Relaxed structures: AgTeO3

In AgTeO3, one Ag atom in 8 (6-fold site) was replaced by Zn, Cd or Hg. All runs used one cell of 40 atoms, in which the atoms and the lattice relaxed.

AgTeO3 (P21/m), relaxed in r2SCAN:
{"group": "P2_1/m", "cell": {"a": 5.484, "b": 7.412, "c": 6.94, "beta": 101.41}, "sites": [["Ag", "2a", 0, 0, 0], ["Ag", "2e", 0.4299, 0.75, 0.1772], ["O", "2e", 0.098, 0.25, 0.5631], ["O", "2e", 0.3388, 0.25, 0.0554], ["O", "4f", 0.2272, 0.511, 0.3254], ["O", "4f", 0.2625, 0.5639, 0.7224], ["Te", "2c", 0, 0, 0.5], ["Te", "2e", 0.483, 0.25, 0.3185]]}

AgTeO3 (P21/m), relaxed in HSE06:
{"group": "P2_1/m", "cell": {"a": 5.522, "b": 7.413, "c": 6.982, "beta": 100.77}, "sites": [["Ag", "2a", 0, 0, 0], ["Ag", "2e", 0.4403, 0.75, 0.1879], ["O", "2e", 0.0917, 0.25, 0.5611], ["O", "2e", 0.3507, 0.25, 0.0596], ["O", "4f", 0.2196, 0.507, 0.3224], ["O", "4f", 0.2634, 0.564, 0.7141], ["Te", "2c", 0, 0, 0.5], ["Te", "2e", 0.485, 0.25, 0.3191]]}

Zn substituting for Ag (6-fold site) in AgTeO3 (P21/m), 1 in 8, relaxed in r2SCAN:
40
Lattice="4.0777 0.1386 6.6326 -5.4903 7.4676 0.1899 -5.5445 -7.5073 -0.0789" pbc="T T T"
Zn -6.002 -3.635 0.11
Ag -5.602 3.648 0.16
O -9.238 1.896 0.405
O -3.841 1.903 0.39
Ag -3.291 -1.846 1.203
Ag -3.482 5.662 1.27
O -1.884 3.297 1.738
O -4.925 -3.557 1.762
O -1.885 0.487 1.823
O -7.336 0.62 1.892
Te -3.339 -5.584 2
O -1.946 -4.115 1.969
O 0.792 -0.039 2.121
O -4.692 -0.022 2.229
Te -3.311 1.892 2.156
O -4.729 3.83 2.32
O -6.688 -1.78 2.9
O -1.123 -1.847 2.987
Te -6.255 -3.679 3.232
Te -0.698 0.032 3.342
Te -6.209 0.052 3.409
Te -6.156 3.752 3.601
O -0.313 1.925 3.704
O -5.69 1.876 3.927
Te -3.595 -1.803 4.531
O -2.187 3.746 4.549
O -2.219 0.091 4.558
O -7.709 0.159 4.58
O -4.959 -3.296 4.656
Te -3.563 5.657 4.689
O -2.059 -3.811 4.781
O 0.535 -3.194 4.862
O -5.055 -0.548 4.922
O 0.476 -0.408 4.857
Ag 1.808 1.899 5.387
Ag -3.495 1.935 5.541
O 2.435 -1.798 6.271
O -3.173 -1.924 6.353
Ag -1.56 -7.22 6.548
Ag -1.374 0.169 6.682

Zn substituting for Ag (6-fold site) in AgTeO3 (P21/m), 1 in 8, relaxed in PBEsol:
40
Lattice="4.0853 0.1242 6.5951 -5.458 7.494 0.1459 -5.5146 -7.5351 -0.0862" pbc="T T T"
Ag -0.131 0.174 0.009
Zn -5.98 -3.651 0.103
Ag -5.702 3.524 0.153
O -9.236 1.832 0.329
O -3.779 1.898 0.318
Ag -3.477 5.643 1.234
Ag -3.257 -1.842 1.256
O -4.838 -3.583 1.721
O -1.832 3.287 1.701
O -1.811 0.484 1.772
O -7.256 0.595 1.803
O -1.908 -4.158 1.904
Te -3.334 -5.647 1.976
O -4.607 -0.063 2.143
O 0.87 -0.078 2.112
Te -3.276 1.876 2.111
O -4.649 3.833 2.221
O -6.662 -1.815 2.852
O -1.118 -1.864 2.952
Te -6.177 -3.709 3.199
Te -6.135 0.019 3.345
Te -0.655 0.019 3.332
Te -6.096 3.752 3.517
O -0.22 1.918 3.684
O -5.595 1.863 3.852
Te -3.514 -1.815 4.492
O -2.218 0.112 4.514
O -7.667 0.151 4.515
O -2.162 3.725 4.519
O -4.889 -3.324 4.621
Te -3.498 5.682 4.642
O -2.063 -3.845 4.744
O 0.549 -3.225 4.849
O -5.007 -0.566 4.884
O 0.491 -0.427 4.872
Ag 1.86 1.917 5.308
Ag -3.568 2.021 5.39
O -3.126 -1.937 6.335
O 2.453 -1.821 6.288
Ag -1.528 0.53 6.606

Cd substituting for Ag (6-fold site) in AgTeO3 (P21/m), 1 in 8, relaxed in r2SCAN:
{"group": "P-1", "cell": {"a": 7.87, "b": 9.254, "c": 9.266, "alpha": 107.78, "beta": 106.08, "gamma": 108.84}, "sites": [["Ag", "1c", 0, 0.5, 0], ["Ag", "2i", 0.0038, 0.2595, 0.2373], ["Ag", "2i", 0.1792, 0.2408, 0.994], ["Ag", "2i", 0.1833, 0.7317, 0.5024], ["Cd", "1b", 0, 0, 0.5], ["O", "2i", 0.0514, 0.4833, 0.7434], ["O", "2i", 0.0532, 0.9858, 0.2559], ["O", "2i", 0.2637, 0.2947, 0.7311], ["O", "2i", 0.2693, 0.9842, 0.0582], ["O", "2i", 0.2707, 0.4858, 0.5533], ["O", "2i", 0.2786, 0.8028, 0.243], ["O", "2i", 0.3131, 0.0353, 0.56], ["O", "2i", 0.3219, 0.8011, 0.7932], ["O", "2i", 0.3248, 0.3007, 0.2928], ["O", "2i", 0.3298, 0.5389, 0.0564], ["O", "2i", 0.4357, 0.144, 0.8968], ["O", "2i", 0.4415, 0.6436, 0.394], ["Te", "1d", 0.5, 0, 0], ["Te", "1h", 0.5, 0.5, 0.5], ["Te", "2i", 0.3148, 0.5399, 0.7927], ["Te", "2i", 0.3169, 0.0429, 0.2959], ["Te", "2i", 0.4979, 0.2496, 0.7513]]}

Cd substituting for Ag (6-fold site) in AgTeO3 (P21/m), 1 in 8, relaxed in PBEsol:
{"group": "P-1", "cell": {"a": 7.816, "b": 9.236, "c": 9.281, "alpha": 108.39, "beta": 106.56, "gamma": 108.45}, "sites": [["Ag", "1c", 0, 0.5, 0], ["Ag", "2i", 0.0054, 0.2623, 0.2077], ["Ag", "2i", 0.186, 0.2448, 0.9832], ["Ag", "2i", 0.187, 0.7326, 0.505], ["Cd", "1b", 0, 0, 0.5], ["O", "2i", 0.0452, 0.4824, 0.741], ["O", "2i", 0.0479, 0.9896, 0.256], ["O", "2i", 0.2583, 0.2908, 0.7243], ["O", "2i", 0.2626, 0.9807, 0.0532], ["O", "2i", 0.2644, 0.4823, 0.5481], ["O", "2i", 0.2712, 0.7991, 0.2366], ["O", "2i", 0.3142, 0.0291, 0.5552], ["O", "2i", 0.3178, 0.7957, 0.7866], ["O", "2i", 0.3255, 0.2994, 0.286], ["O", "2i", 0.3288, 0.5344, 0.0533], ["O", "2i", 0.4343, 0.1471, 0.8984], ["O", "2i", 0.441, 0.6484, 0.3984], ["Te", "1d", 0.5, 0, 0], ["Te", "1h", 0.5, 0.5, 0.5], ["Te", "2i", 0.314, 0.543, 0.7907], ["Te", "2i", 0.315, 0.0448, 0.2966], ["Te", "2i", 0.4985, 0.2494, 0.7505]]}

Hg substituting for Ag (6-fold site) in AgTeO3 (P21/m), 1 in 8, relaxed in r2SCAN:
{"group": "P-1", "cell": {"a": 8.036, "b": 9.166, "c": 9.272, "alpha": 107.07, "beta": 108.58, "gamma": 106.95}, "sites": [["Ag", "1c", 0, 0.5, 0], ["Ag", "2i", 0.0008, 0.2514, 0.2664], ["Ag", "2i", 0.1723, 0.755, 0.4914], ["Ag", "2i", 0.1755, 0.2491, 0.9983], ["Hg", "1b", 0, 0, 0.5], ["O", "2i", 0.0578, 0.988, 0.2267], ["O", "2i", 0.0583, 0.4857, 0.7287], ["O", "2i", 0.269, 0.7998, 0.2287], ["O", "2i", 0.2798, 0.9947, 0.0499], ["O", "2i", 0.2817, 0.4905, 0.5529], ["O", "2i", 0.2861, 0.3051, 0.738], ["O", "2i", 0.321, 0.5398, 0.0521], ["O", "2i", 0.3247, 0.3046, 0.2942], ["O", "2i", 0.3258, 0.8066, 0.7925], ["O", "2i", 0.3412, 0.046, 0.5588], ["O", "2i", 0.432, 0.6415, 0.3916], ["O", "2i", 0.4444, 0.1462, 0.8943], ["Te", "1d", 0.5, 0, 0], ["Te", "1h", 0.5, 0.5, 0.5], ["Te", "2i", 0.3184, 0.0451, 0.2865], ["Te", "2i", 0.3191, 0.5451, 0.7916], ["Te", "2i", 0.491, 0.7465, 0.247]]}

Hg substituting for Ag (6-fold site) in AgTeO3 (P21/m), 1 in 8, relaxed in PBEsol:
{"group": "P-1", "cell": {"a": 7.835, "b": 9.251, "c": 9.311, "alpha": 107.68, "beta": 107.52, "gamma": 107.69}, "sites": [["Ag", "1c", 0, 0.5, 0], ["Ag", "2i", 0.0024, 0.2598, 0.2057], ["Ag", "2i", 0.1814, 0.2518, 0.9816], ["Ag", "2i", 0.1814, 0.7336, 0.5033], ["Hg", "1b", 0, 0, 0.5], ["O", "2i", 0.0471, 0.99, 0.2378], ["O", "2i", 0.0477, 0.4866, 0.7367], ["O", "2i", 0.2677, 0.9849, 0.0519], ["O", "2i", 0.2685, 0.4862, 0.5505], ["O", "2i", 0.2693, 0.3029, 0.7377], ["O", "2i", 0.2767, 0.8065, 0.2418], ["O", "2i", 0.3063, 0.036, 0.5538], ["O", "2i", 0.3193, 0.802, 0.7879], ["O", "2i", 0.3205, 0.5382, 0.0507], ["O", "2i", 0.3243, 0.3017, 0.2874], ["O", "2i", 0.4362, 0.1472, 0.8981], ["O", "2i", 0.4392, 0.6472, 0.3965], ["Te", "1d", 0.5, 0, 0], ["Te", "1h", 0.5, 0.5, 0.5], ["Te", "2i", 0.3158, 0.049, 0.2923], ["Te", "2i", 0.317, 0.5475, 0.7922], ["Te", "2i", 0.4993, 0.7487, 0.2478]]}

Hg substituting for Ag (6-fold site) in AgTeO3 (P21/m), 1 in 8, relaxed in HSE06:
{"group": "P-1", "cell": {"a": 8.134, "b": 9.182, "c": 9.293, "alpha": 106.67, "beta": 108.82, "gamma": 107.33}, "sites": [["Ag", "1c", 0, 0.5, 0], ["Ag", "2i", 0.0011, 0.25, 0.2646], ["Ag", "2i", 0.1797, 0.7548, 0.4926], ["Ag", "2i", 0.1851, 0.2484, 0.9977], ["Hg", "1b", 0, 0, 0.5], ["O", "2i", 0.0625, 0.4819, 0.7253], ["O", "2i", 0.0628, 0.9843, 0.2249], ["O", "2i", 0.2776, 0.8038, 0.2331], ["O", "2i", 0.2882, 0.9992, 0.0548], ["O", "2i", 0.2895, 0.4949, 0.5571], ["O", "2i", 0.2931, 0.3089, 0.7421], ["O", "2i", 0.319, 0.5437, 0.0526], ["O", "2i", 0.3231, 0.3048, 0.299], ["O", "2i", 0.3231, 0.8072, 0.797], ["O", "2i", 0.3378, 0.0503, 0.5594], ["O", "2i", 0.4345, 0.6392, 0.3893], ["O", "2i", 0.4463, 0.1444, 0.8928], ["Te", "1d", 0.5, 0, 0], ["Te", "1h", 0.5, 0.5, 0.5], ["Te", "2i", 0.3197, 0.5444, 0.7906], ["Te", "2i", 0.3198, 0.0443, 0.2868], ["Te", "2i", 0.4914, 0.7462, 0.2468]]}
